Computed properties of LiBaOH (P4/nmm)

The starting structure is a calculated one from the Alexandria database (agm005209113).

The geometry is from r2SCAN (our DFT code, 500 eV cutoff) under symmetry constraints. Single-point runs followed with the hybrid HSE06 (our DFT code) and RPA@r2SCAN (VASP). Values from PBEsol (VASP) follow a separate relaxation.

Computing times, on virtual CPUs of a shared AMD EPYC server
Method | k-points | One run
r2SCAN (our DFT code) | 7×7×4 | 26 s on 1 CPU
PBEsol (VASP) | 7×7×4 | not given
r2SCAN+D4 (our DFT code) | 7×7×4 | 14 s on 1 CPU
mBEEF (VASP) | 7×7×4 | not given
DD-RSH-CAM (our DFT code) | 4×4×2 | 34 s on 1 CPU
HSE06 (our DFT code) | 4×4×2 | 32 s on 1 CPU
RPA@r2SCAN (VASP) | n/a | not given
HSE06+BSE (VASP) | 7×7×4 | not given
One run is the wall time to compute the 8-atom cell from scratch, at fixed geometry with those k-points, plus any analysis of its bands, orbitals and charges, which differs between methods. One run of DD-RSH-CAM (our DFT code) leaves out the run for its permittivity. Semilocal runs correct the energies, forces and stresses of HSE06 (our DFT code) for a coarse k-mesh, and a single run's time leaves them out. The time of a method with +BSE in its name includes its semilocal bands and screening, but not the run whose gap it borrows. The RPA's time for a cell covers about twenty starts of its program, on the primitive cell and several k-meshes, which count as one run.

The RPA's numerical error is about 5 meV per atom in a crystal with a clear gap and 15 in one without, or at times three times that, so it doesn't resolve smaller differences. The HSE06 k-mesh is coarse, which can put its gap about 0.05 eV off.

Property | Method and value
Band gap (eV) | r2SCAN gives 2.76, HSE06 gives 3.32, PBEsol gives 2.19
Formation energy (eV/atom) | r2SCAN gives −1.662, PBEsol gives −1.590, RPA@r2SCAN gives −1.683
Volume per atom (Å³) | r2SCAN gives 14.60, PBEsol gives 14.12
Mean static permittivity | r2SCAN gives 20.4, PBEsol gives 21.2
Bulk modulus (GPa) | PBEsol gives 57
Harmonic-mean electron mass (m_e) | r2SCAN gives 0.487, HSE06 gives 0.474, PBEsol gives 0.467
Harmonic-mean hole mass (m_e) | PBEsol gives 0.90

In r2SCAN the gap is direct; the valence edge is mainly H s; the conduction edge is mainly Ba d. The hybrid DD-RSH-CAM in our DFT code disagrees on the band gap, giving 4.26 eV. Excitons were added by the Bethe-Salpeter equation (HSE06+BSE, in VASP), on r2SCAN bands moved rigidly to the gap of HSE06. The equation's k-mesh and limited bands can put its refractive index 5% off, or 10% near the absorption edge. HSE06's gap is often 1 to 3 eV too narrow in a wide-gap crystal, and about 1 eV in a thin film, which puts the excitons too low by as much, and an index up to 15% too high. In HSE06+BSE, the mean refractive index at 589 nm is 2.19.

At 0 K, r2SCAN finds no imaginary vibration at the zone centre.

The crystal is tetragonal (P4/nmm). Its primitive cell in POSCAR format:
LiBaOH
1.0
3.9008 0 0
0 3.9008 0
0 0 7.6758
H Li O Ba
2 2 2 2
Direct
0 0 0
0.5 0.5 0
0.5 0 0.0962
0 0.5 0.9038
0.5 0 0.3409
0 0.5 0.6591
0.5 0 0.6805
0 0.5 0.3195